Relaxed structures: LiMnAsO4

A uniaxial stress strained LiMnAsO4 along [001]. Positive strain is tensile. The atoms and the rest of the lattice relaxed, so that the only stress is the imposed one.

LiMnAsO4 (I-4), -1.6% uniaxial strain along [001], spin-polarized, relaxed in PBE (VASP):
{"group": "I-4", "cell": {"a": 5.013, "c": 7.824}, "sites": [["As", "2d", 0, 0.5, 0.75], ["Li", "2b", 0, 0, 0.5], ["Mn", "2a", 0, 0, 0], ["O", "8g", 0.1966, 0.2982, 0.623]]}

LiMnAsO4 (I-4), -0.8% uniaxial strain along [001], spin-polarized, relaxed in PBE (VASP):
{"group": "I-4", "cell": {"a": 4.996, "c": 7.888}, "sites": [["As", "2d", 0, 0.5, 0.75], ["Li", "2b", 0, 0, 0.5], ["Mn", "2a", 0, 0, 0], ["O", "8g", 0.1969, 0.2978, 0.6235]]}

LiMnAsO4 (I-4), +0.8% uniaxial strain along [001], spin-polarized, relaxed in PBE (VASP):
{"group": "I-4", "cell": {"a": 4.961, "c": 8.015}, "sites": [["As", "2d", 0, 0.5, 0.75], ["Li", "2b", 0, 0, 0.5], ["Mn", "2a", 0, 0, 0], ["O", "8g", 0.1976, 0.2972, 0.6245]]}

LiMnAsO4 (I-4), +1.6% uniaxial strain along [001], spin-polarized, relaxed in PBE (VASP):
{"group": "I-4", "cell": {"a": 4.944, "c": 8.079}, "sites": [["As", "2d", 0, 0.5, 0.75], ["Li", "2b", 0, 0, 0.5], ["Mn", "2a", 0, 0, 0], ["O", "8g", 0.1979, 0.2969, 0.625]]}

LiMnAsO4 (I-4), +1.6% uniaxial strain along [001], other dimensions held, spin-polarized, relaxed in PBE (VASP):
{"group": "I-4", "cell": {"a": 4.979, "c": 8.079}, "sites": [["As", "2d", 0, 0.5, 0.75], ["Li", "2b", 0, 0, 0.5], ["Mn", "2a", 0, 0, 0], ["O", "8g", 0.1976, 0.2994, 0.6247]]}
